Relaxed structures: MgScPdNi

In MgScPdNi, every Pd atom was replaced by Zn, Ag or Ir. Each began in the structure of MgScPdNi, and the atoms and the lattice relaxed within its symmetry.

MgScPdNi (F-43m), relaxed in SOGGA (VASP):
{"group": "F-43m", "cell": {"a": 6.28}, "sites": [["Mg", "4b", 0, 0, 0.5], ["Ni", "4c", 0.25, 0.25, 0.25], ["Pd", "4d", 0.25, 0.25, 0.75], ["Sc", "4a", 0, 0, 0]]}

MgScPdNi (F-43m), relaxed in HISS (our DFT code):
{"group": "F-43m", "cell": {"a": 6.341}, "sites": [["Mg", "4b", 0, 0, 0.5], ["Ni", "4c", 0.25, 0.25, 0.25], ["Pd", "4d", 0.25, 0.25, 0.75], ["Sc", "4a", 0, 0, 0]]}

MgScPdNi (F-43m), relaxed in vdW-DF-cx (SIESTA):
{"group": "F-43m", "cell": {"a": 6.314}, "sites": [["Mg", "4b", 0, 0, 0.5], ["Ni", "4c", 0.25, 0.25, 0.25], ["Pd", "4d", 0.25, 0.25, 0.75], ["Sc", "4a", 0, 0, 0]]}

MgScZnNi (F-43m), relaxed in PBEsol (our DFT code):
{"group": "F-43m", "cell": {"a": 6.313}, "sites": [["Mg", "4b", 0, 0, 0.5], ["Ni", "4c", 0.25, 0.25, 0.25], ["Sc", "4a", 0, 0, 0], ["Zn", "4d", 0.25, 0.25, 0.75]]}

MgScZnNi (F-43m), relaxed in SOGGA (VASP):
{"group": "F-43m", "cell": {"a": 6.307}, "sites": [["Mg", "4b", 0, 0, 0.5], ["Ni", "4c", 0.25, 0.25, 0.25], ["Sc", "4a", 0, 0, 0], ["Zn", "4d", 0.25, 0.25, 0.75]]}

MgScZnNi (F-43m), relaxed in r2SCAN+rVV10 (our DFT code):
{"group": "F-43m", "cell": {"a": 6.33}, "sites": [["Mg", "4b", 0, 0, 0.5], ["Ni", "4c", 0.25, 0.25, 0.25], ["Sc", "4a", 0, 0, 0], ["Zn", "4d", 0.25, 0.25, 0.75]]}

MgScZnNi (F-43m), relaxed in HSE06 (our DFT code):
{"group": "F-43m", "cell": {"a": 6.388}, "sites": [["Mg", "4b", 0, 0, 0.5], ["Ni", "4c", 0.25, 0.25, 0.25], ["Sc", "4a", 0, 0, 0], ["Zn", "4d", 0.25, 0.25, 0.75]]}

MgScZnNi (F-43m), relaxed in HISS (our DFT code):
{"group": "F-43m", "cell": {"a": 6.377}, "sites": [["Mg", "4b", 0, 0, 0.5], ["Ni", "4c", 0.25, 0.25, 0.25], ["Sc", "4a", 0, 0, 0], ["Zn", "4d", 0.25, 0.25, 0.75]]}

MgScAgNi (F-43m), relaxed in PBEsol (our DFT code):
{"group": "F-43m", "cell": {"a": 6.41}, "sites": [["Ag", "4d", 0.25, 0.25, 0.75], ["Mg", "4b", 0, 0, 0.5], ["Ni", "4c", 0.25, 0.25, 0.25], ["Sc", "4a", 0, 0, 0]]}

MgScAgNi (F-43m), relaxed in SOGGA (VASP):
{"group": "F-43m", "cell": {"a": 6.4}, "sites": [["Ag", "4d", 0.25, 0.25, 0.75], ["Mg", "4b", 0, 0, 0.5], ["Ni", "4c", 0.25, 0.25, 0.25], ["Sc", "4a", 0, 0, 0]]}

MgScAgNi (F-43m), relaxed in r2SCAN+rVV10 (our DFT code):
{"group": "F-43m", "cell": {"a": 6.429}, "sites": [["Ag", "4d", 0.25, 0.25, 0.75], ["Mg", "4b", 0, 0, 0.5], ["Ni", "4c", 0.25, 0.25, 0.25], ["Sc", "4a", 0, 0, 0]]}

MgScAgNi (F-43m), relaxed in HSE06 (our DFT code):
{"group": "F-43m", "cell": {"a": 6.486}, "sites": [["Ag", "4d", 0.25, 0.25, 0.75], ["Mg", "4b", 0, 0, 0.5], ["Ni", "4c", 0.25, 0.25, 0.25], ["Sc", "4a", 0, 0, 0]]}

MgScAgNi (F-43m), relaxed in HISS (our DFT code):
{"group": "F-43m", "cell": {"a": 6.484}, "sites": [["Ag", "4d", 0.25, 0.25, 0.75], ["Mg", "4b", 0, 0, 0.5], ["Ni", "4c", 0.25, 0.25, 0.25], ["Sc", "4a", 0, 0, 0]]}

MgScIrNi (F-43m), relaxed in SOGGA (VASP):
{"group": "F-43m", "cell": {"a": 6.202}, "sites": [["Ir", "4d", 0.25, 0.25, 0.75], ["Mg", "4b", 0, 0, 0.5], ["Ni", "4c", 0.25, 0.25, 0.25], ["Sc", "4a", 0, 0, 0]]}

MgScIrNi (F-43m), relaxed in HSE06 (our DFT code):
{"group": "F-43m", "cell": {"a": 6.242}, "sites": [["Ir", "4d", 0.25, 0.25, 0.75], ["Mg", "4b", 0, 0, 0.5], ["Ni", "4c", 0.25, 0.25, 0.25], ["Sc", "4a", 0, 0, 0]]}

MgScIrNi (F-43m), relaxed in HISS (our DFT code):
{"group": "F-43m", "cell": {"a": 6.225}, "sites": [["Ir", "4d", 0.25, 0.25, 0.75], ["Mg", "4b", 0, 0, 0.5], ["Ni", "4c", 0.25, 0.25, 0.25], ["Sc", "4a", 0, 0, 0]]}

MgScIrNi (F-43m), relaxed in vdW-DF-cx (SIESTA):
{"group": "F-43m", "cell": {"a": 6.235}, "sites": [["Ir", "4d", 0.25, 0.25, 0.75], ["Mg", "4b", 0, 0, 0.5], ["Ni", "4c", 0.25, 0.25, 0.25], ["Sc", "4a", 0, 0, 0]]}

MgScAgNi (F-43m), held on the lattice of MgScPdNi, spin-polarized, relaxed in r2SCAN (our DFT code):
{"group": "F-43m", "cell": {"a": 6.326}, "sites": [["Ag", "4d", 0.25, 0.25, 0.75], ["Mg", "4b", 0, 0, 0.5], ["Ni", "4c", 0.25, 0.25, 0.25], ["Sc", "4a", 0, 0, 0]]}

MgScAgNi (F-43m), held on the lattice of MgScPdNi, spin-polarized, relaxed in PBEsol (our DFT code):
{"group": "F-43m", "cell": {"a": 6.288}, "sites": [["Ag", "4d", 0.25, 0.25, 0.75], ["Mg", "4b", 0, 0, 0.5], ["Ni", "4c", 0.25, 0.25, 0.25], ["Sc", "4a", 0, 0, 0]]}

MgScAgNi (F-43m), held on the lattice of MgScPdNi, spin-polarized, relaxed in SOGGA (VASP):
{"group": "F-43m", "cell": {"a": 6.279}, "sites": [["Ag", "4d", 0.25, 0.25, 0.75], ["Mg", "4b", 0, 0, 0.5], ["Ni", "4c", 0.25, 0.25, 0.25], ["Sc", "4a", 0, 0, 0]]}

MgScAgNi (F-43m), held on the lattice of MgScPdNi, spin-polarized, relaxed in r2SCAN+rVV10 (our DFT code):
{"group": "F-43m", "cell": {"a": 6.303}, "sites": [["Ag", "4d", 0.25, 0.25, 0.75], ["Mg", "4b", 0, 0, 0.5], ["Ni", "4c", 0.25, 0.25, 0.25], ["Sc", "4a", 0, 0, 0]]}
